Relaxed structures: Rb2K2Zn2SiGe

The Si and Ge atoms of Rb2K2Zn2SiGe were arranged in different patterns on the sites that they share. All patterns used one cell of 24 atoms with 6 of these sites, and the atoms and the lattice relaxed.

Rb2K2Zn2SiGe (Cm), relaxed in r2SCAN (VASP):
{"group": "Cm", "cell": {"a": 7.849, "b": 10.695, "c": 6.224, "beta": 90.07}, "sites": [["Ge", "2a", 0.1276, 0, 0.4999], ["K", "4b", 0.206, 0.3332, 0.5001], ["Rb", "4b", 0.4974, 0.3322, 0.9997], ["Si", "2a", 0.0849, 0.5, 0.0004], ["Zn", "2a", 0.3589, 0, 0.2476], ["Zn", "2a", 0.3591, 0, 0.7525]]}

Rb2K2Zn2SiGe (Cm), relaxed in PBEsol (VASP):
{"group": "Cm", "cell": {"a": 7.801, "b": 10.578, "c": 6.144, "beta": 90.09}, "sites": [["Ge", "2a", 0.1237, 0, 0.4999], ["K", "4b", 0.2055, 0.3322, 0.5002], ["Rb", "4b", 0.4977, 0.331, 0.9996], ["Si", "2a", 0.0893, 0.5, 0.0005], ["Zn", "2a", 0.3588, 0, 0.2472], ["Zn", "2a", 0.3592, 0, 0.7527]]}

Rb2K2Zn2SiGe (Cm), Cm order with 67% unlike pairs, relaxed in PBEsol (VASP):
{"group": "Cm", "cell": {"a": 14.55, "b": 10.579, "c": 9.938, "beta": 95.88}, "sites": [["Ge", "2a", 0.0317, 0.5, 0.0609], ["Ge", "2a", 0.2067, 0, 0.9147], ["Ge", "2a", 0.3749, 0.5, 0.2497], ["K", "4b", 0.0684, 0.1683, 0.6368], ["K", "4b", 0.2355, 0.3317, 0.9704], ["K", "4b", 0.4022, 0.1677, 0.3046], ["Rb", "4b", 0.1661, 0.3311, 0.3329], ["Rb", "4b", 0.3328, 0.1687, 0.6652], ["Rb", "4b", 0.4988, 0.3314, 0.9985], ["Si", "2a", 0.0425, 0.5, 0.5841], ["Si", "2a", 0.197, 0, 0.3922], ["Si", "2a", 0.3615, 0.5, 0.7258], ["Zn", "2a", 0.0357, 0.5, 0.8198], ["Zn", "2a", 0.0377, 0, 0.322], ["Zn", "2a", 0.2018, 0, 0.1561], ["Zn", "2a", 0.2021, 0.5, 0.6548], ["Zn", "2a", 0.3685, 0.5, 0.4904], ["Zn", "2a", 0.3694, 0, 0.9875]]}

Rb2K2Zn2SiGe (Cm), Cm order with 50% unlike pairs, relaxed in r2SCAN (VASP):
{"group": "Cm", "cell": {"a": 14.704, "b": 10.694, "c": 10.02, "beta": 96.19}, "sites": [["Ge", "2a", 0.0304, 0.5, 0.0601], ["Ge", "2a", 0.0418, 0.5, 0.5831], ["Ge", "2a", 0.2082, 0, 0.9178], ["K", "4b", 0.0681, 0.1669, 0.6368], ["K", "4b", 0.2358, 0.3332, 0.9706], ["K", "4b", 0.4024, 0.1674, 0.305], ["Rb", "4b", 0.1667, 0.3321, 0.3318], ["Rb", "4b", 0.3319, 0.1677, 0.6651], ["Rb", "4b", 0.4989, 0.3325, 0.9989], ["Si", "2a", 0.1947, 0, 0.3894], ["Si", "2a", 0.3612, 0.5, 0.7215], ["Si", "2a", 0.378, 0.5, 0.2553], ["Zn", "2a", 0.0353, 0.5, 0.8215], ["Zn", "2a", 0.0366, 0, 0.3215], ["Zn", "2a", 0.2026, 0, 0.1565], ["Zn", "2a", 0.2032, 0.5, 0.6539], ["Zn", "2a", 0.3686, 0.5, 0.4882], ["Zn", "2a", 0.3692, 0, 0.9893]]}

Rb2K2Zn2SiGe (Cm), Cm order with 50% unlike pairs, relaxed in PBEsol (VASP):
{"group": "Cm", "cell": {"a": 14.547, "b": 10.581, "c": 9.938, "beta": 95.83}, "sites": [["Ge", "2a", 0.0317, 0.5, 0.0627], ["Ge", "2a", 0.0409, 0.5, 0.5809], ["Ge", "2a", 0.2069, 0, 0.9148], ["K", "4b", 0.0681, 0.1678, 0.6368], ["K", "4b", 0.2359, 0.3321, 0.9707], ["K", "4b", 0.4019, 0.1684, 0.3041], ["Rb", "4b", 0.1668, 0.3311, 0.3325], ["Rb", "4b", 0.332, 0.1689, 0.6649], ["Rb", "4b", 0.4989, 0.3315, 0.9991], ["Si", "2a", 0.1957, 0, 0.3917], ["Si", "2a", 0.3629, 0.5, 0.7246], ["Si", "2a", 0.3763, 0.5, 0.2528], ["Zn", "2a", 0.0354, 0.5, 0.8217], ["Zn", "2a", 0.0362, 0, 0.3216], ["Zn", "2a", 0.2016, 0, 0.1561], ["Zn", "2a", 0.2036, 0.5, 0.6549], ["Zn", "2a", 0.3691, 0.5, 0.4886], ["Zn", "2a", 0.3695, 0, 0.9878]]}
